Relaxed structures: ZrSnC2

One point defect at a time was put into ZrSnC2: C vacancy (site 4 of 8); Zr vacancy (site 3 of 4); Sn vacancy (site 3 of 4). The perfect cell has 48 atoms. Its lattice was held, and the atoms relaxed.

ZrSnC2 (P3m1), relaxed in PBE:
{"group": "P3m1", "cell": {"a": 3.624, "c": 23.18}, "sites": [["C", "1a", 0, 0, 0.0026], ["C", "1a", 0, 0, 0.2533], ["C", "1a", 0, 0, 0.4982], ["C", "1a", 0, 0, 0.75], ["C", "1b", "1/3", "2/3", 0.1286], ["C", "1b", "1/3", "2/3", 0.6227], ["C", "1c", "2/3", "1/3", 0.3735], ["C", "1c", "2/3", "1/3", 0.8765], ["Sn", "1a", 0, 0, 0.6539], ["Sn", "1a", 0, 0, 0.907], ["Sn", "1b", "1/3", "2/3", 0.0337], ["Sn", "1c", "2/3", "1/3", 0.7807], ["Zr", "1a", 0, 0, 0.1578], ["Zr", "1a", 0, 0, 0.4025], ["Zr", "1b", "1/3", "2/3", 0.5272], ["Zr", "1c", "2/3", "1/3", 0.2799]]}

A neutral C vacancy (site 4 of 8) in ZrSnC2 (P3m1), 48-atom cell, spin-polarized, relaxed in PBE:
{"group": "P31m", "cell": {"a": 6.276, "c": 23.18}, "sites": [["C", "1a", 0, 0, 0.1238], ["C", "2b", "1/3", "2/3", 0.1238], ["C", "2b", "1/3", "2/3", 0.6244], ["C", "3c", 0, 0.3291, 0.7447], ["C", "3c", 0, 0.3319, 0.5036], ["C", "3c", 0, 0.3333, 0.9972], ["C", "3c", 0, 0.3334, 0.2508], ["C", "3c", 0, 0.6663, 0.8707], ["C", "3c", 0, 0.6667, 0.3786], ["Sn", "1a", 0, 0, 0.2199], ["Sn", "2b", "1/3", "2/3", 0.2199], ["Sn", "3c", 0, 0.3333, 0.093], ["Sn", "3c", 0, 0.3333, 0.3471], ["Sn", "3c", 0, 0.6666, 0.9659], ["Zr", "1a", 0, 0, 0.7182], ["Zr", "2b", "1/3", "2/3", 0.719], ["Zr", "3c", 0, 0.3328, 0.8409], ["Zr", "3c", 0, 0.3367, 0.5974], ["Zr", "3c", 0, 0.6655, 0.4745]]}

A neutral Zr vacancy (site 3 of 4) in ZrSnC2 (P3m1), 48-atom cell, spin-polarized, relaxed in PBE:
{"group": "P31m", "cell": {"a": 6.276, "c": 23.18}, "sites": [["C", "1a", 0, 0, 0.2514], ["C", "1a", 0, 0, 0.5048], ["C", "1a", 0, 0, 0.7104], ["C", "1a", 0, 0, 0.9983], ["C", "2b", "1/3", "2/3", 0.0014], ["C", "2b", "1/3", "2/3", 0.2516], ["C", "2b", "1/3", "2/3", 0.4994], ["C", "2b", "1/3", "2/3", 0.7451], ["C", "3c", 0, 0.332, 0.3776], ["C", "3c", 0, 0.3682, 0.8758], ["C", "3c", 0, 0.6525, 0.6239], ["C", "3c", 0, 0.6676, 0.1258], ["Sn", "1a", 0, 0, 0.0943], ["Sn", "1a", 0, 0, 0.3474], ["Sn", "2b", "1/3", "2/3", 0.0954], ["Sn", "2b", "1/3", "2/3", 0.3482], ["Sn", "3c", 0, 0.3356, 0.9681], ["Sn", "3c", 0, 0.667, 0.2212], ["Zr", "1a", 0, 0, 0.6061], ["Zr", "2b", "1/3", "2/3", 0.5951], ["Zr", "2b", "1/3", "2/3", 0.8403], ["Zr", "3c", 0, 0.3301, 0.4738], ["Zr", "3c", 0, 0.6629, 0.7166]]}

A neutral Sn vacancy (site 3 of 4) in ZrSnC2 (P3m1), 48-atom cell, spin-polarized, relaxed in PBE:
{"group": "P31m", "cell": {"a": 6.276, "c": 23.18}, "sites": [["C", "1a", 0, 0, 0.0008], ["C", "1a", 0, 0, 0.2441], ["C", "1a", 0, 0, 0.4995], ["C", "1a", 0, 0, 0.7435], ["C", "2b", "1/3", "2/3", 0.2571], ["C", "2b", "1/3", "2/3", 0.4946], ["C", "2b", "1/3", "2/3", 0.746], ["C", "2b", "1/3", "2/3", 0.9995], ["C", "3c", 0, 0.3317, 0.872], ["C", "3c", 0, 0.6448, 0.3969], ["C", "3c", 0, 0.6637, 0.6219], ["C", "3c", 0, 0.6638, 0.1277], ["Sn", "1a", 0, 0, 0.0967], ["Sn", "2b", "1/3", "2/3", 0.095], ["Sn", "2b", "1/3", "2/3", 0.3529], ["Sn", "3c", 0, 0.3321, 0.967], ["Sn", "3c", 0, 0.6642, 0.2242], ["Zr", "1a", 0, 0, 0.5933], ["Zr", "1a", 0, 0, 0.8396], ["Zr", "2b", "1/3", "2/3", 0.589], ["Zr", "2b", "1/3", "2/3", 0.841], ["Zr", "3c", 0, 0.3191, 0.4556], ["Zr", "3c", 0, 0.6645, 0.7156]]}
